Relaxed structures: MnNiP

In MnNiP, every Mn atom was replaced by Li, Sc, Ag or Re. Each began in the structure of MnNiP, and the atoms and the lattice relaxed within its symmetry.

MnNiP (Pnma), spin-polarized, relaxed in PBE (VASP):
{"group": "Pnma", "cell": {"a": 5.871, "b": 3.437, "c": 6.764}, "sites": [["Mn", "4c", 0.0324, 0.25, 0.1589], ["Ni", "4c", 0.1385, 0.25, 0.5656], ["P", "4c", 0.2408, 0.75, 0.3707]]}

ScNiP (Pnma), relaxed in PBE (VASP):
{"group": "Pnma", "cell": {"a": 6.347, "b": 3.743, "c": 7.1}, "sites": [["Ni", "4c", 0.1405, 0.25, 0.5607], ["P", "4c", 0.2337, 0.75, 0.3813], ["Sc", "4c", 0.0211, 0.25, 0.1846]]}

ReNiP (Pnma), held on the lattice of MnNiP, relaxed in PBE (VASP):
{"group": "Pnma", "cell": {"a": 5.869, "b": 3.439, "c": 6.762}, "sites": [["Ni", "4c", 0.1351, 0.25, 0.566], ["P", "4c", 0.2442, 0.75, 0.3761], ["Re", "4c", 0.0357, 0.25, 0.1703]]}
